Relaxed structures: Au

In pure Au, one Au atom in 32 was replaced by Mg, Mn or Cu. All runs used one cell of 32 atoms, in which the atoms and the lattice relaxed.

Mg substituting for Au in Au (Im-3m), 1 in 32, relaxed in PBEsol (Quantum ESPRESSO):
{"group": "Fm-3m", "cell": {"a": 12.961}, "sites": [["Au", "4b", 0, 0, 0.5], ["Au", "8c", 0.25, 0.25, 0.25], ["Au", "24d", 0, 0.25, 0.25], ["Au", "24e", 0, 0, 0.2488], ["Au", "32f", 0.1244, 0.1244, 0.1244], ["Au", "32f", 0.1247, 0.1247, 0.3753], ["Mg", "4a", 0, 0, 0]]}

Mn substituting for Au in Au (Im-3m), 1 in 32, relaxed in PBEsol (Quantum ESPRESSO):
{"group": "Fm-3m", "cell": {"a": 12.922}, "sites": [["Au", "4b", 0, 0, 0.5], ["Au", "8c", 0.25, 0.25, 0.25], ["Au", "24d", 0, 0.25, 0.25], ["Au", "24e", 0, 0, 0.2492], ["Au", "32f", 0.1218, 0.1218, 0.1218], ["Au", "32f", 0.125, 0.125, 0.375], ["Mn", "4a", 0, 0, 0]]}

Cu substituting for Au in Au (Im-3m), 1 in 32, relaxed in PBEsol (Quantum ESPRESSO):
{"group": "Fm-3m", "cell": {"a": 12.929}, "sites": [["Au", "4b", 0, 0, 0.5], ["Au", "8c", 0.25, 0.25, 0.25], ["Au", "24d", 0, 0.25, 0.25], ["Au", "24e", 0, 0, 0.2512], ["Au", "32f", 0.1213, 0.1213, 0.1213], ["Au", "32f", 0.1254, 0.1254, 0.3746], ["Cu", "4a", 0, 0, 0]]}
